Relaxed structures: CaLa2O4

In CaLa2O4, one O atom in 16 was replaced by F, P or Cl. All runs used one cell of 28 atoms, in which the atoms and the lattice relaxed.

F substituting for O in CaLa2O4 (Fd-3m), 1 in 16, spin-polarized, relaxed in HSE06:
28
Lattice="-5.0687 -5.0687 -0.0319 -5.0477 5.0477 0 -0.032 -0.032 -10.117" pbc="T T T"
Ca -5.081 -0.033 -10.111
O -6.292 -3.837 -8.885
La -3.818 -3.818 -8.934
O -8.885 -1.244 -8.885
O -3.668 -1.377 -8.796
La -1.213 -1.213 -8.818
O -6.424 1.38 -8.796
Ca -7.607 -2.559 -7.546
O -3.703 -3.703 -6.454
O -1.359 -1.359 -6.456
La -3.816 -1.28 -6.374
La -6.328 1.232 -6.374
O -6.226 -1.178 -6.218
O -3.917 1.13 -6.175
Ca -5.08 -5.08 -5.092
O -3.952 -1.192 -3.951
O -6.24 1.096 -3.951
La -6.366 -1.318 -3.826
La -3.817 1.231 -3.75
O -1.373 1.323 -3.639
O -3.725 3.675 -3.639
Ca -2.666 -2.666 -2.75
F -1.372 -1.372 -1.4
O -3.855 -3.855 -1.296
O -6.447 -1.399 -1.346
O -3.685 1.363 -1.33
La -6.298 -3.783 -1.207
La -8.83 -1.25 -1.207

F substituting for O in CaLa2O4 (Fd-3m), 1 in 16, spin-polarized, relaxed in PBEsol:
28
Lattice="-5.0361 -5.0361 -0.0306 -5.0152 5.0152 0 -0.0306 -0.0306 -10.0563" pbc="T T T"
Ca -5.048 -0.033 -10.053
La -3.787 -3.787 -8.88
O -6.246 -3.813 -8.834
O -8.828 -1.23 -8.834
La -1.202 -1.202 -8.768
O -3.644 -1.359 -8.745
O -6.374 1.371 -8.745
Ca -7.559 -2.543 -7.501
O -3.681 -3.681 -6.412
O -1.35 -1.35 -6.418
La -3.79 -1.271 -6.336
La -6.287 1.225 -6.336
O -6.19 -1.175 -6.185
O -3.887 1.128 -6.138
Ca -5.046 -5.046 -5.064
O -3.927 -1.187 -3.924
O -6.202 1.089 -3.924
La -6.328 -1.313 -3.805
La -3.793 1.222 -3.726
O -1.362 1.306 -3.619
O -3.709 3.653 -3.619
Ca -2.642 -2.642 -2.725
F -1.357 -1.357 -1.364
O -3.831 -3.831 -1.29
O -6.407 -1.392 -1.342
O -3.662 1.353 -1.32
La -6.258 -3.761 -1.2
La -8.776 -1.243 -1.2

F substituting for O in CaLa2O4 (Fd-3m), 1 in 16, spin-polarized, relaxed in r2SCAN:
28
Lattice="-5.0766 -5.0766 -0.0349 -5.0514 5.0514 0 -0.0349 -0.0349 -10.1287" pbc="T T T"
Ca -5.095 -0.044 -10.13
O -6.3 -3.841 -8.896
La -3.824 -3.824 -8.947
O -8.893 -1.249 -8.896
O -3.679 -1.375 -8.814
La -1.215 -1.215 -8.836
O -6.426 1.373 -8.814
Ca -7.616 -2.564 -7.552
O -3.712 -3.712 -6.46
O -1.359 -1.359 -6.467
La -3.821 -1.283 -6.385
La -6.335 1.23 -6.385
O -6.239 -1.187 -6.229
O -3.917 1.135 -6.186
Ca -5.088 -5.088 -5.105
O -3.954 -1.199 -3.954
O -6.25 1.097 -3.954
La -6.375 -1.324 -3.829
La -3.821 1.23 -3.756
O -1.37 1.316 -3.645
O -3.735 3.681 -3.645
Ca -2.668 -2.668 -2.751
F -1.378 -1.378 -1.397
O -3.86 -3.86 -1.296
O -6.459 -1.407 -1.35
O -3.696 1.355 -1.329
La -6.311 -3.8 -1.209
La -8.851 -1.259 -1.209

P substituting for O in CaLa2O4 (Fd-3m), 1 in 16, spin-polarized, relaxed in HSE06:
28
Lattice="-5.0425 -5.0425 -0.0587 -5.1642 5.1642 0 -0.0594 -0.0594 -10.2633" pbc="T T T"
Ca -5.113 0.051 -10.269
La -3.437 -3.437 -9.634
O -6.067 -3.745 -9.125
O -8.909 -0.903 -9.125
O -3.652 -1.267 -8.858
O -6.431 1.512 -8.858
La -0.977 -0.977 -8.592
Ca -7.632 -2.468 -7.759
La -3.919 -1.331 -6.477
La -6.495 1.245 -6.477
O -1.393 -1.393 -6.378
O -6.334 -1.17 -6.389
O -3.984 1.18 -6.317
O -3.628 -3.628 -5.805
Ca -0.133 -0.133 -4.833
O -4.078 -1.09 -4.106
O -6.255 1.086 -4.106
La -6.433 -1.269 -3.94
La -3.906 1.258 -3.881
O -1.445 1.39 -3.638
O -3.774 3.719 -3.638
Ca -2.995 -2.995 -3.383
O -4.04 -4.04 -1.508
O -6.475 -1.31 -1.397
La -6.392 -3.7 -1.295
P -1.64 -1.64 -1.272
La -8.864 -1.228 -1.295
O -3.737 1.427 -1.348

P substituting for O in CaLa2O4 (Fd-3m), 1 in 16, spin-polarized, relaxed in PBEsol:
28
Lattice="-4.9931 -4.9931 -0.0572 -5.1331 5.1331 0 -0.0577 -0.0577 -10.1847" pbc="T T T"
Ca -5.076 0.057 -10.192
La -3.394 -3.394 -9.573
O -5.974 -3.668 -9.041
O -8.802 -0.841 -9.041
O -3.576 -1.21 -8.806
O -6.343 1.557 -8.806
La -0.958 -0.958 -8.515
Ca -7.575 -2.442 -7.706
La -3.896 -1.328 -6.438
La -6.462 1.237 -6.438
O -1.393 -1.393 -6.314
O -6.294 -1.161 -6.344
O -3.964 1.169 -6.277
O -3.61 -3.61 -5.745
Ca -0.149 -0.149 -4.775
O -4.041 -1.079 -4.082
O -6.212 1.092 -4.082
La -6.383 -1.25 -3.902
La -3.877 1.256 -3.858
O -1.437 1.374 -3.599
O -3.76 3.696 -3.599
Ca -2.975 -2.975 -3.358
O -4.001 -4.001 -1.509
O -6.421 -1.288 -1.385
P -1.624 -1.624 -1.266
O -3.72 1.413 -1.34
La -1.349 1.319 -1.215
La -3.814 3.784 -1.215

P substituting for O in CaLa2O4 (Fd-3m), 1 in 16, spin-polarized, relaxed in r2SCAN:
28
Lattice="-5.0398 -5.0398 -0.0528 -5.1749 5.1749 0 -0.0533 -0.0533 -10.2617" pbc="T T T"
Ca -5.113 0.062 -10.262
La -3.423 -3.423 -9.639
O -6.04 -3.711 -9.104
O -8.886 -0.865 -9.104
O -3.623 -1.233 -8.865
O -6.408 1.552 -8.865
La -0.965 -0.965 -8.575
Ca -7.639 -2.464 -7.758
La -3.929 -1.337 -6.482
La -6.512 1.246 -6.482
O -1.397 -1.397 -6.361
O -6.345 -1.171 -6.389
O -3.991 1.184 -6.328
O -3.638 -3.638 -5.786
Ca -0.144 -0.144 -4.815
O -4.071 -1.086 -4.106
O -6.261 1.104 -4.106
La -6.432 -1.257 -3.924
La -3.905 1.27 -3.888
O -1.44 1.394 -3.634
O -3.781 3.735 -3.634
Ca -3.008 -3.008 -3.391
O -4.04 -4.04 -1.515
O -6.469 -1.295 -1.382
P -1.637 -1.637 -1.288
O -3.748 1.427 -1.344
La -1.357 1.338 -1.227
La -3.837 3.818 -1.227

Cl substituting for O in CaLa2O4 (Fd-3m), 1 in 16, spin-polarized, relaxed in HSE06:
28
Lattice="-5.1096 -5.1096 -0.0674 -5.0738 5.0738 0 -0.0676 -0.0676 -10.1762" pbc="T T T"
Ca -5.118 -0.044 -10.199
La -3.811 -3.811 -9.026
O -6.299 -3.872 -8.935
O -8.945 -1.225 -8.935
O -3.698 -1.397 -8.835
La -1.199 -1.199 -8.785
O -6.471 1.376 -8.835
Ca -7.655 -2.581 -7.603
O -3.715 -3.715 -6.421
O -1.387 -1.387 -6.445
La -3.864 -1.289 -6.434
La -6.363 1.21 -6.434
O -6.279 -1.205 -6.305
O -3.93 1.143 -6.181
Ca -0.075 -0.075 -5.059
O -4.049 -1.207 -4.043
O -6.281 1.025 -4.043
La -6.444 -1.371 -3.918
O -6.464 -3.765 -3.707
O -8.839 -1.39 -3.707
La -3.872 1.202 -3.738
Ca -3.027 -3.027 -3.134
Cl -1.557 -1.557 -1.535
O -6.447 -1.374 -1.371
O -3.943 -3.943 -1.319
O -3.677 1.396 -1.329
La -6.342 -3.755 -1.211
La -8.829 -1.268 -1.211

Cl substituting for O in CaLa2O4 (Fd-3m), 1 in 16, spin-polarized, relaxed in PBEsol:
28
Lattice="-5.076 -5.076 -0.0675 -5.0415 5.0415 0 -0.0678 -0.0678 -10.1088" pbc="T T T"
Ca -5.09 -0.048 -10.135
La -3.78 -3.78 -8.969
O -6.252 -3.846 -8.88
O -8.887 -1.21 -8.88
O -3.671 -1.377 -8.784
O -6.418 1.371 -8.784
La -1.191 -1.191 -8.726
Ca -7.606 -2.565 -7.554
O -3.693 -3.693 -6.376
O -1.379 -1.379 -6.401
La -3.839 -1.279 -6.394
La -6.321 1.203 -6.394
O -6.243 -1.202 -6.268
O -3.899 1.142 -6.137
Ca -0.073 -0.073 -5.027
O -4.021 -1.196 -4.015
O -6.238 1.02 -4.015
La -6.404 -1.362 -3.89
O -6.414 -3.749 -3.678
O -8.79 -1.372 -3.678
La -3.846 1.195 -3.712
Ca -3.016 -3.016 -3.113
Cl -1.55 -1.55 -1.519
O -6.404 -1.362 -1.372
O -3.921 -3.921 -1.3
O -3.663 1.379 -1.32
La -6.308 -3.733 -1.204
La -8.775 -1.267 -1.204

Cl substituting for O in CaLa2O4 (Fd-3m), 1 in 16, spin-polarized, relaxed in r2SCAN:
28
Lattice="-5.1161 -5.1161 -0.0687 -5.0817 5.0817 0 -0.069 -0.069 -10.1824" pbc="T T T"
Ca -5.128 -0.047 -10.208
La -3.811 -3.811 -9.037
O -6.302 -3.872 -8.933
O -3.705 -1.39 -8.85
O -8.953 -1.22 -8.933
O -6.472 1.377 -8.85
La -1.198 -1.198 -8.793
Ca -7.665 -2.584 -7.604
O -3.722 -3.722 -6.403
O -1.39 -1.39 -6.449
La -3.87 -1.289 -6.441
La -6.371 1.211 -6.441
O -6.293 -1.211 -6.314
O -3.929 1.153 -6.185
Ca -0.077 -0.077 -5.061
O -4.054 -1.206 -4.045
O -6.288 1.028 -4.045
La -6.454 -1.373 -3.919
O -6.46 -3.775 -3.709
O -8.857 -1.379 -3.709
La -3.877 1.204 -3.738
Ca -3.049 -3.049 -3.157
Cl -1.573 -1.573 -1.556
O -6.457 -1.375 -1.372
O -3.948 -3.948 -1.32
O -3.688 1.394 -1.324
La -6.353 -3.765 -1.209
La -8.846 -1.271 -1.209
